Relaxed structures: Sc4InN5

Films of Sc4InN5 with (001) faces were cut to different thicknesses. Each has the bulk's composition, and bare surfaces. The in-plane lattice was held at the bulk's, and all atoms relaxed.

The (001) surface of Sc4InN5 (I4/m), 4.5 Å film, relaxed in PBEsol (GPAW):
20
Lattice="7.1263 0 0 0 7.1263 0 0 0 15.2509" pbc="T T F"
N 3.563 3.563 6.372
In 0 0 6.589
N 2.188 0.74 6.582
Sc 4.27 1.439 6.551
N 6.386 2.188 6.582
Sc 1.439 2.856 6.551
Sc 5.687 4.27 6.551
N 0.74 4.939 6.582
Sc 2.856 5.687 6.551
N 4.939 6.386 6.582
Sc 2.124 0.707 8.7
N 4.303 1.376 8.669
Sc 6.419 2.124 8.7
N 1.376 2.823 8.669
In 3.563 3.563 8.662
N 5.751 4.303 8.669
Sc 0.707 5.002 8.7
N 2.823 5.751 8.669
Sc 5.002 6.419 8.7
N 0 0 8.879

The (001) surface of Sc4InN5 (I4/m), 6.8 Å film, relaxed in PBEsol (GPAW):
30
Lattice="7.1263 0 0 0 7.1263 0 0 0 17.5018" pbc="T T F"
In 0 0 6.503
N 2.2 0.751 6.543
N 6.375 2.2 6.543
N 3.563 3.563 6.476
N 0.751 4.926 6.543
N 4.926 6.375 6.543
Sc 4.263 1.43 6.572
Sc 1.43 2.863 6.572
Sc 5.697 4.263 6.572
Sc 2.863 5.697 6.572
N 0 0 8.751
Sc 2.109 0.704 8.751
N 4.312 1.357 8.751
Sc 6.422 2.109 8.751
N 1.357 2.814 8.751
In 3.563 3.563 8.751
N 5.769 4.312 8.751
Sc 0.704 5.018 8.751
N 2.814 5.769 8.751
Sc 5.018 6.422 8.751
Sc 4.263 1.43 10.93
Sc 1.43 2.863 10.93
Sc 5.697 4.263 10.93
Sc 2.863 5.697 10.93
In 0 0 10.999
N 2.2 0.751 10.959
N 6.375 2.2 10.959
N 3.563 3.563 11.026
N 0.751 4.926 10.959
N 4.926 6.375 10.959
